Magnetic moments of Na14MnFeO9 (P3)

The starting structure is that of Na14Mn2O9 (P3), with the Mn on one of its sites replaced by Fe.

VASP relaxed the atoms and the lattice in PBE+U, with PBE PAW potentials (O, Na_pv, Mn_pv, Fe_pv), a 520 eV cutoff, Gaussian smearing of 0.05 eV, U = 3.9 eV on Mn d, U = 5.3 eV on Fe d and 4×4×3 k-points along the computed cell's own vectors. r2SCAN was run once at that geometry, with no U, from the same starting spins. The spins are collinear and spin–orbit coupling is left out, so no moment has an orbital part. An atom's moment is the part within a sphere round it, so the atoms' moments needn't add up to the cell's. In a test, such moments on V to Ni lay typically 0.2 to 0.4 μB from measured ordered moments. In a test, a search of spin orders like the one below ended with antiparallel spins for three in four known antiferromagnets, and with parallel ones for seven in eight ferromagnets.

Computing times, on virtual CPUs of a shared Intel Xeon server
Method | k-points | Work | Runs | Total CPU time
PBE+U (VASP) | 4×4×3 | 1 cell of 25 atoms, relaxed | 9 | 7.1 h
r2SCAN (VASP) | 4×4×3 | 1 cell of 25 atoms, fixed geometry | 1 | 39 min
A total includes any relaxation, mostly from another method's geometry, and further runs for band edges, spin states, other properties or references, whose cells and meshes can differ.

In a metal, r2SCAN tends to overstate moments. The PBE+U formation energy is against the pure elements, each relaxed by the same method but with no U on Mn or Fe. It includes the fitted corrections of Wang et al. (2021) that the Materials Project uses: −0.687 eV for each O, −1.668 eV for each Mn and −2.256 eV for each Fe. In a test on known compounds, such values lay typically 0.05 eV per atom from measured enthalpies, and over 0.18 in one case of ten. It doesn't show whether the crystal is stable against other compounds.

The crystal is trigonal, P3 (No. 143), with a = 6.769 Å, c = 9.458 Å. These and the sites are of the conventional cell, and the computed one has 25 atoms.

Element | Site | Position | Spin moment in PBE+U (μB) | Spin moment in r2SCAN (μB)
O | 1b | 1/3, 2/3, 0.0406 | 0.03 | 0.06
O | 1c | 2/3, 1/3, 0.9418 | −0.15 | −0.18
O | 1a | 0, 0, 0.9995 | 0.00 | 0.00
O | 3d | 0.3780, 0.2984, 0.6671 | −0.14 | −0.17
O | 3d | 0.0553, 0.3567, 0.3397 | 0.03 | 0.06
Na | 1a | 0, 0, 0.2545 | 0.00 | 0.00
Na | 1a | 0, 0, 0.7532 | 0.00 | 0.00
Na | 3d | 0.0758, 0.3785, 0.5895 | 0.00 | 0.00
Na | 3d | 0.3831, 0.3103, 0.4045 | 0.00 | 0.00
Na | 3d | 0.3577, 0.0386, 0.0923 | 0.00 | 0.00
Na | 3d | 0.3194, 0.3651, 0.9101 | 0.00 | 0.00
Mn | 1b | 1/3, 2/3, 0.2645 | 4.52 | 4.39
Fe | 1c | 2/3, 1/3, 0.7363 | −4.16 | −3.90

Net spin moment of the 25-atom cell: PBE+U gives 0.13 μB, r2SCAN gives 0.16 μB
Formation energy: PBE+U gives −1.504 eV/atom
Volume: PBE+U gives 15.01 Å³ per atom

In PBE+U the state given has antiparallel spins that don't cancel, and no gap or one of under 0.1 eV. Its spins started with sizes of 5 μB on Mn and 5 μB on Fe. The crystal was first relaxed from a start with parallel spins, and one other pattern of signs was then tried at that geometry. That lay 2 meV per atom of Fe or Mn below the first state, so it was relaxed in its turn and is the one given. The first had parallel spins, with a net moment of 9.90 μB for this cell. So small a difference leaves the true order open. The relaxation kept the symmetry of the atoms and their starting spins. Any distortions of under 0.02 Å were then averaged out.